Orthorhombic NbW4 from first principles

The starting structure is that of W (Im-3m), with 1/5 of the W replaced by Nb in one ordered arrangement.

VASP relaxed the cell in PBEsol, with PBE PAW potentials (Nb_sv, W_sv), a 450 eV cutoff, Gaussian smearing of 0.1 eV. A copy was also relaxed with the machine-learned potential MACE-MPA-0.

Computing times, on virtual CPUs of a shared server
Method | k-points | One run
PBEsol (VASP) | 14×14×14 | 5 min on 2 CPUs
MACE-MPA-0 | n/a | under 1 s on 1 CPU
One run is the wall time to compute the 5-atom cell from scratch, at fixed geometry with those k-points, plus any analysis of its bands, orbitals and charges, which differs between methods.

The density of states is a broadened average over interpolated bands, and can be 20% or more from the value at the Fermi level itself.

The crystal is orthorhombic (Fmmm). Its primitive cell in POSCAR format:
NbW4
1.0
1.5841 2.2427 0
-1.5841 2.2427 0
1.5841 0 11.2634
Nb W
1 4
Direct
0.5 0.5 0
0.2993 0.7007 0.4013
0.7007 0.2993 0.5987
0.1024 0.8976 0.7953
0.8976 0.1024 0.2047

Formation energy (eV/atom): PBEsol gives −0.041, MACE-MPA-0 gives −0.045
Volume per atom (Å³): PBEsol gives 16.01, MACE-MPA-0 gives 16.42
Bulk modulus (GPa): MACE-MPA-0 gives 329
Density of states at E_F (states/eV per atom): PBEsol gives 0.41

It has no band gap in PBEsol, and the states at the Fermi level are mainly W d.

At 0 K, MACE-MPA-0 finds no imaginary vibration in a supercell of 80 atoms.